Relaxed structures: Sc5In4Ga

In Sc5In4Ga, every Ga atom was replaced by Ge, Sn or Tl. Each began in the structure of Sc5In4Ga, and the atoms and the lattice relaxed within its symmetry.

Sc5In4Ga (P4/mmm), relaxed in PBEsol (VASP):
{"group": "P4/mmm", "cell": {"a": 3.163, "c": 20.904}, "sites": [["Ga", "1d", 0.5, 0.5, 0.5], ["In", "2h", 0.5, 0.5, 0.1026], ["In", "2h", 0.5, 0.5, 0.3075], ["Sc", "1a", 0, 0, 0], ["Sc", "2g", 0, 0, 0.2055], ["Sc", "2g", 0, 0, 0.4118]]}

Sc5In4Ge (P4/mmm), relaxed in PBEsol (VASP):
{"group": "P4/mmm", "cell": {"a": 3.153, "c": 21.023}, "sites": [["Ge", "1d", 0.5, 0.5, 0.5], ["In", "2h", 0.5, 0.5, 0.1025], ["In", "2h", 0.5, 0.5, 0.3078], ["Sc", "1a", 0, 0, 0], ["Sc", "2g", 0, 0, 0.2049], ["Sc", "2g", 0, 0, 0.4136]]}

Sc5In4Sn (P4/mmm), relaxed in PBEsol (VASP):
{"group": "P4/mmm", "cell": {"a": 3.207, "c": 21.06}, "sites": [["In", "2h", 0.5, 0.5, 0.0997], ["In", "2h", 0.5, 0.5, 0.2996], ["Sc", "1a", 0, 0, 0], ["Sc", "2g", 0, 0, 0.1991], ["Sc", "2g", 0, 0, 0.3998], ["Sn", "1d", 0.5, 0.5, 0.5]]}

Sc5In4Tl (P4/mmm), relaxed in PBEsol (VASP):
{"group": "P4/mmm", "cell": {"a": 3.217, "c": 21.008}, "sites": [["In", "2h", 0.5, 0.5, 0.0996], ["In", "2h", 0.5, 0.5, 0.299], ["Sc", "1a", 0, 0, 0], ["Sc", "2g", 0, 0, 0.1989], ["Sc", "2g", 0, 0, 0.3978], ["Tl", "1d", 0.5, 0.5, 0.5]]}

Sc5In4Sn (P4/mmm), held on the lattice of Sc5In4Ga, relaxed in r2SCAN (VASP):
{"group": "P4/mmm", "cell": {"a": 3.207, "c": 21.028}, "sites": [["In", "2h", 0.5, 0.5, 0.0998], ["In", "2h", 0.5, 0.5, 0.2997], ["Sc", "1a", 0, 0, 0], ["Sc", "2g", 0, 0, 0.1993], ["Sc", "2g", 0, 0, 0.3998], ["Sn", "1d", 0.5, 0.5, 0.5]]}

Sc5In4Sn (P4/mmm), held on the lattice of Sc5In4Ga, relaxed in PBEsol (VASP):
{"group": "P4/mmm", "cell": {"a": 3.163, "c": 20.904}, "sites": [["In", "2h", 0.5, 0.5, 0.0997], ["In", "2h", 0.5, 0.5, 0.2995], ["Sc", "1a", 0, 0, 0], ["Sc", "2g", 0, 0, 0.1991], ["Sc", "2g", 0, 0, 0.3996], ["Sn", "1d", 0.5, 0.5, 0.5]]}
